Relaxed structures: TaNbAl6

Biaxial strain was applied to TaNbAl6 in the (001) plane. Positive strain is tensile. Indices refer to the conventional cell of the ordered crystal (C2/m). On the tetragonal axes of the simpler crystal in which Nb and Ta aren't told apart, (001) is of the type {101}. The atoms and the rest of the lattice relaxed, so that the only stress is the imposed one.

TaNbAl6 (C2/m), relaxed in PBEsol (VASP):
{"group": "C2/m", "cell": {"a": 9.354, "b": 11.476, "c": 7.656, "beta": 114.16}, "sites": [["Al", "4i", 0.0002, 0, 0.2495], ["Al", "4i", 0.2497, 0, 0.6249], ["Al", "4i", 0.2497, 0.5, 0.8751], ["Al", "8j", 0.0002, 0.3333, 0.7501], ["Al", "8j", 0.25, 0.3334, 0.1252], ["Al", "8j", 0.25, 0.3333, 0.6247], ["Nb", "2d", 0, 0.5, 0.5], ["Nb", "4g", 0, 0.1665, 0], ["Ta", "2b", 0, 0.5, 0], ["Ta", "4h", 0, 0.1668, 0.5]]}

TaNbAl6 (C2/m), +1.2% biaxial strain in the (001) plane, relaxed in PBEsol (VASP):
{"group": "C2/m", "cell": {"a": 9.466, "b": 11.614, "c": 7.624, "beta": 114.47}, "sites": [["Al", "4i", 0.0001, 0, 0.2496], ["Al", "4i", 0.2494, 0.5, 0.8746], ["Al", "4i", 0.2498, 0, 0.6253], ["Al", "8j", 0.0002, 0.3333, 0.7501], ["Al", "8j", 0.2498, 0.1666, 0.8744], ["Al", "8j", 0.2498, 0.1667, 0.3749], ["Nb", "2d", 0, 0.5, 0.5], ["Nb", "4g", 0, 0.1665, 0], ["Ta", "2b", 0, 0.5, 0], ["Ta", "4h", 0, 0.1669, 0.5]]}

TaNbAl6 (C2/m), +2.4% biaxial strain in the (001) plane, relaxed in PBEsol (VASP):
{"group": "C2/m", "cell": {"a": 9.578, "b": 11.751, "c": 7.593, "beta": 114.75}, "sites": [["Al", "4i", 0.0001, 0, 0.7496], ["Al", "4i", 0.2491, 0.5, 0.3741], ["Al", "4i", 0.2499, 0.5, 0.8743], ["Al", "8j", 0.0002, 0.3333, 0.2501], ["Al", "8j", 0.2495, 0.1666, 0.3739], ["Al", "8j", 0.2495, 0.1667, 0.8744], ["Nb", "2b", 0, 0.5, 0], ["Nb", "4h", 0, 0.1664, 0.5], ["Ta", "2d", 0, 0.5, 0.5], ["Ta", "4g", 0, 0.1669, 0]]}

TaNbAl6 (C2/m), +3.6% biaxial strain in the (001) plane, relaxed in PBEsol (VASP):
{"group": "C2/m", "cell": {"a": 9.691, "b": 11.889, "c": 7.562, "beta": 115.0}, "sites": [["Al", "4i", 0, 0, 0.2503], ["Al", "4i", 0.2487, 0.5, 0.3736], ["Al", "4i", 0.2496, 0.5, 0.8738], ["Al", "8j", 0.0001, 0.3333, 0.2501], ["Al", "8j", 0.2491, 0.1666, 0.3735], ["Al", "8j", 0.2492, 0.1668, 0.8739], ["Nb", "2b", 0, 0.5, 0], ["Nb", "4h", 0, 0.1664, 0.5], ["Ta", "2d", 0, 0.5, 0.5], ["Ta", "4g", 0, 0.167, 0]]}

TaNbAl6 (C2/m), +3.6% biaxial strain in the (001) plane, other dimensions held, relaxed in PBEsol (VASP):
{"group": "C2/m", "cell": {"a": 9.691, "b": 11.889, "c": 7.703, "beta": 114.93}, "sites": [["Al", "4i", 0.0001, 0, 0.2498], ["Al", "4i", 0.2491, 0.5, 0.874], ["Al", "4i", 0.2499, 0.5, 0.3741], ["Al", "8j", 0.0002, 0.3333, 0.7502], ["Al", "8j", 0.2494, 0.1666, 0.8737], ["Al", "8j", 0.2495, 0.1667, 0.3743], ["Nb", "2d", 0, 0.5, 0.5], ["Nb", "4g", 0, 0.1664, 0], ["Ta", "2b", 0, 0.5, 0], ["Ta", "4h", 0, 0.167, 0.5]]}
